Relaxed structures: HfZr3O8

One point defect at a time was put into HfZr3O8: O vacancy (next to 1 Hf and 1 Zr); Zr interstitial; F interstitial. The perfect cell has 24 atoms. Its lattice was held, and the atoms relaxed.

A neutral O vacancy (next to 1 Hf and 1 Zr) in HfZr3O8 (I-42m), 24-atom cell, relaxed in PBE (Quantum ESPRESSO):
23
Lattice="-2.5573 2.5573 5.2713 2.5573 -2.5573 5.2713 5.1146 5.1146 0" pbc="T T T"
Hf 0.01 0.01 0.057
O 3.867 3.867 1.612
O 1.2 1.2 1.653
Zr 5.116 2.581 2.654
Zr 2.581 5.116 2.654
O 1.276 -1.209 3.659
O -1.209 1.276 3.659
O 3.73 1.364 3.67
O 1.364 3.73 3.67
O 3.866 3.866 4.284
Zr 0.098 0.098 5.189
Hf 2.578 2.578 5.272
O 3.845 1.219 6.285
O 1.219 3.845 6.285
O 6.335 3.826 6.284
O 3.826 6.335 6.284
O 1.295 1.295 6.769
O 3.679 3.679 6.979
Zr 2.565 0.023 7.883
Zr 0.023 2.565 7.883
O 1.289 1.289 9.495
O 3.853 3.853 9.54
Zr 2.569 2.569 10.537

A neutral Zr interstitial in HfZr3O8 (I-42m), 24-atom cell, relaxed in PBE (Quantum ESPRESSO):
25
Lattice="-2.5573 2.5573 5.2713 2.5573 -2.5573 5.2713 5.1146 5.1146 0" pbc="T T T"
Hf 0 0 0.232
O 1.252 1.252 1.466
O 3.863 3.863 1.466
Zr 2.572 0.159 2.642
Zr 4.955 2.543 2.642
Zr 0.159 2.572 2.642
Zr 2.543 4.955 2.642
O 1.19 -1.19 3.699
O -1.19 1.19 3.699
O 3.894 1.221 3.836
O 1.221 3.894 3.836
O 1.363 1.363 4.134
O 3.751 3.751 4.134
Zr 0 0 5.034
Hf 2.557 2.557 5.434
O 1.225 -1.225 6.395
O -1.225 1.225 6.395
O 3.885 1.23 6.407
O 1.23 3.885 6.407
O 1.372 1.372 6.799
O 3.743 3.743 6.799
Zr 0 0 7.883
O 1.211 1.211 9.417
O 3.903 3.903 9.417
Zr 2.557 2.557 10.415

A neutral F interstitial in HfZr3O8 (I-42m), 24-atom cell, spin-polarized, relaxed in PBE (Quantum ESPRESSO):
25
Lattice="-2.5573 2.5573 5.2713 2.5573 -2.5573 5.2713 5.1146 5.1146 0" pbc="T T T"
Hf 0.045 0.095 0.108
O 1.392 1.348 1.5
O 4.052 3.804 1.53
Zr 0.239 2.723 2.642
F -0.424 0.684 3.076
O 1.382 -1.091 3.627
O 3.704 1.324 3.634
O 1.289 4.191 3.628
O 3.871 3.876 4.205
O 1.192 1.674 4.326
O 5.918 1.738 4.507
Zr 0.121 0.059 5.15
Hf 2.745 2.575 5.31
Zr 0.089 5.005 5.25
O -1.093 1.346 6.208
O 1.24 -1.196 6.267
O 1.36 3.819 6.272
O 3.981 1.26 6.357
O 1.476 1.309 6.829
O 3.802 3.789 6.846
Zr 0.138 2.523 7.75
Zr 5.27 2.529 7.699
Zr 2.659 5.107 7.945
O 5.274 4.049 9.033
O 1.423 1.164 9.447
